Tetragonal La2ZrIrAs2O2 from first principles

The starting structure is a calculated one from the Open Quantum Materials Database.

The geometry is from r2SCAN (VASP, 520 eV cutoff) under symmetry constraints. Values from PBEsol (VASP) and the machine-learned potential PET-OMat-S follow a separate relaxation.

Computing times, on virtual CPUs of a shared Intel Xeon server
Method | k-points | One run
r2SCAN (VASP) | 9×9×4 | not given
r2SCAN (GPAW) | 9×9×4 | 27 min on 8 CPUs
PBEsol (VASP) | 9×9×4 | not given
r2SCAN+SOC (VASP) | 9×9×4 | not given
LAK (VASP) | 9×9×4 | not given
mBEEF (VASP) | 9×9×4 | not given
HSE06 (VASP) | 8×8×4 | not given
PET-OMat-S | n/a | under 1 s on 1 CPU
One run is the wall time to compute the 8-atom cell from scratch, at fixed geometry with those k-points, plus any analysis of its bands, orbitals and charges, which differs between methods. HSE06 (VASP) takes its exact exchange from every second k-point along each axis.

The density of states is a broadened average over interpolated bands, and can be 20% or more from the value at the Fermi level itself.

The crystal is tetragonal, P-4m2 (No. 115), with a = 4.105 Å, c = 9.262 Å. Its sites are O 1c (1/2, 1/2, 1/2), 1d (0, 0, 1/2); As 2g (1/2, 0, 0.179); Zr 1a (0, 0, 0); La 2g (0, 1/2, 0.370); Ir 1b (1/2, 1/2, 0).

At 0 K, PET-OMat-S finds no imaginary vibration in a supercell of 32 atoms.

Property | r2SCAN | PBEsol | PET-OMat-S
Formation energy (eV/atom) | −2.297 | −2.097 | n/a
Volume per atom (Å³) | 19.51 | 18.86 | 19.73
Bulk modulus (GPa) | n/a | n/a | 84
Density of states at E_F (states/eV per atom) | 0.19 | 0.21 | n/a

It has no band gap in r2SCAN. It has none in HSE06 either.